Computed properties of ScHf4AlN2 (P-6m2)

This crystal was derived from ScTi4AlN2 (P-6m2; itself made from Ti2AlN by substitution) by replacing Ti by Hf.

Structure relaxed by PBEsol in the program VASP. Relaxed separately: the machine-learned potential MACE-MPA-0.

Computing times, on virtual CPUs of a shared server
Method | k-points | One run
PBEsol (VASP) | 14×14×3 | 2.2 min on 2 CPUs
MACE-MPA-0 | n/a | under 1 s on 1 CPU
One run is the wall time to compute the 8-atom cell from scratch, at fixed geometry with those k-points, plus any analysis of its bands, orbitals and charges, which differs between methods.

The density of states is a broadened average over interpolated bands, and can be 20% or more from the value at the Fermi level itself.

The crystal is hexagonal (P-6m2). Its primitive cell in extended XYZ format, in Å:
8
Lattice="3.1861 0 0 -1.593 2.7592 0 0 0 14.8117" pbc="T T T"
N 1.593 0.92 10.921
N 1.593 0.92 3.891
Al 0 0 7.406
Sc 0 1.839 0
Hf 0 0 12.197
Hf 0 1.839 5.127
Hf 0 1.839 9.685
Hf 0 0 2.614

Property | PBEsol | MACE-MPA-0
Formation energy (eV/atom) | −1.095 | −1.016
Volume per atom (Å³) | 16.28 | 16.53
Bulk modulus (GPa) | n/a | 130
Density of states at E_F (states/eV per atom) | 0.58 | n/a

It has no band gap in PBEsol, and the states at the Fermi level are mainly Hf d and Sc d.

At 0 K, MACE-MPA-0 finds no imaginary vibration in a supercell of 32 atoms.